Relaxed structures: Pb2ScBiO6

A uniaxial stress strained Pb2ScBiO6 along [0001]. Positive strain is tensile. The atoms and the rest of the lattice relaxed, so that the only stress is the imposed one.

Pb2ScBiO6 (R-3), unstable to distortion according to a learned potential, relaxed in HSE06 (VASP):
{"group": "R-3", "cell": {"a": 5.852, "c": 14.254}, "sites": [["Bi", "3a", 0, 0, 0], ["O", "18f", 0.0112, 0.5676, 0.754], ["Pb", "6c", 0, 0, 0.2382], ["Sc", "3b", 0, 0, 0.5]]}

Pb2ScBiO6 (R-3), unstable to distortion according to a learned potential, relaxed in r2SCAN (VASP):
{"group": "R-3", "cell": {"a": 5.872, "c": 14.257}, "sites": [["Bi", "3a", 0, 0, 0], ["O", "18f", 0.0077, 0.5689, 0.7533], ["Pb", "6c", 0, 0, 0.2418], ["Sc", "3b", 0, 0, 0.5]]}

Pb2ScBiO6 (R-3), -0.75% uniaxial strain along [0001], relaxed in HSE06 (VASP):
{"group": "R-3", "cell": {"a": 5.86, "c": 14.147}, "sites": [["Bi", "3a", 0, 0, 0], ["O", "18f", 0.0101, 0.5684, 0.7535], ["Pb", "6c", 0, 0, 0.2402], ["Sc", "3b", 0, 0, 0.5]]}

Pb2ScBiO6 (R-3), -0.75% uniaxial strain along [0001], relaxed in PBEsol (VASP):
{"group": "R-3", "cell": {"a": 5.863, "c": 14.08}, "sites": [["Bi", "3a", 0, 0, 0], ["O", "18f", 0.0047, 0.5709, 0.7529], ["Pb", "6c", 0, 0, 0.2445], ["Sc", "3b", 0, 0, 0.5]]}

Pb2ScBiO6 (R-3), -0.75% uniaxial strain along [0001], relaxed in r2SCAN (VASP):
{"group": "R-3", "cell": {"a": 5.882, "c": 14.15}, "sites": [["Bi", "3a", 0, 0, 0], ["O", "18f", 0.0063, 0.5693, 0.7527], ["Pb", "6c", 0, 0, 0.2441], ["Sc", "3b", 0, 0, 0.5]]}

Pb2ScBiO6 (R-3), +0.75% uniaxial strain along [0001], relaxed in HSE06 (VASP):
{"group": "R-3", "cell": {"a": 5.844, "c": 14.361}, "sites": [["Bi", "3a", 0, 0, 0], ["O", "18f", 0.0119, 0.4451, 0.7543], ["Pb", "6c", 0, 0, 0.2365], ["Sc", "3b", 0, 0, 0.5]]}

Pb2ScBiO6 (R-3), +0.75% uniaxial strain along [0001], relaxed in PBEsol (VASP):
{"group": "R-3", "cell": {"a": 5.845, "c": 14.293}, "sites": [["Bi", "3a", 0, 0, 0], ["O", "18f", 0.008, 0.57, 0.7544], ["Pb", "6c", 0, 0, 0.2392], ["Sc", "3b", 0, 0, 0.5]]}

Pb2ScBiO6 (R-3), +0.75% uniaxial strain along [0001], relaxed in r2SCAN (VASP):
{"group": "R-3", "cell": {"a": 5.864, "c": 14.364}, "sites": [["Bi", "3a", 0, 0, 0], ["O", "18f", 0.0091, 0.5683, 0.754], ["Pb", "6c", 0, 0, 0.2394], ["Sc", "3b", 0, 0, 0.5]]}

Pb2ScBiO6 (R-3), +1.5% uniaxial strain along [0001], relaxed in HSE06 (VASP):
{"group": "R-3", "cell": {"a": 5.836, "c": 14.467}, "sites": [["Bi", "3a", 0, 0, 0], ["O", "18f", 0.0128, 0.4469, 0.7547], ["Pb", "6c", 0, 0, 0.2347], ["Sc", "3b", 0, 0, 0.5]]}

Pb2ScBiO6 (R-3), +1.5% uniaxial strain along [0001], relaxed in PBEsol (VASP):
{"group": "R-3", "cell": {"a": 5.837, "c": 14.399}, "sites": [["Bi", "3a", 0, 0, 0], ["O", "18f", 0.0091, 0.4399, 0.7549], ["Pb", "6c", 0, 0, 0.2371], ["Sc", "3b", 0, 0, 0.5]]}

Pb2ScBiO6 (R-3), +1.5% uniaxial strain along [0001], relaxed in r2SCAN (VASP):
{"group": "R-3", "cell": {"a": 5.856, "c": 14.471}, "sites": [["Bi", "3a", 0, 0, 0], ["O", "18f", 0.0101, 0.4425, 0.7544], ["Pb", "6c", 0, 0, 0.2374], ["Sc", "3b", 0, 0, 0.5]]}

Pb2ScBiO6 (R-3), +1.5% uniaxial strain along [0001], other dimensions held, relaxed in HSE06 (VASP):
{"group": "R-3", "cell": {"a": 5.852, "c": 14.467}, "sites": [["Bi", "3a", 0, 0, 0], ["O", "18f", 0.0135, 0.5659, 0.755], ["Pb", "6c", 0, 0, 0.2338], ["Sc", "3b", 0, 0, 0.5]]}

Pb2ScBiO6 (R-3), +1.5% uniaxial strain along [0001], other dimensions held, relaxed in PBEsol (VASP):
{"group": "R-3", "cell": {"a": 5.854, "c": 14.399}, "sites": [["Bi", "3a", 0, 0, 0], ["O", "18f", 0.0098, 0.5695, 0.7552], ["Pb", "6c", 0, 0, 0.2363], ["Sc", "3b", 0, 0, 0.5]]}

Pb2ScBiO6 (R-3), +1.5% uniaxial strain along [0001], other dimensions held, relaxed in r2SCAN (VASP):
{"group": "R-3", "cell": {"a": 5.873, "c": 14.471}, "sites": [["Bi", "3a", 0, 0, 0], ["O", "18f", 0.0109, 0.5678, 0.7547], ["Pb", "6c", 0, 0, 0.2366], ["Sc", "3b", 0, 0, 0.5]]}
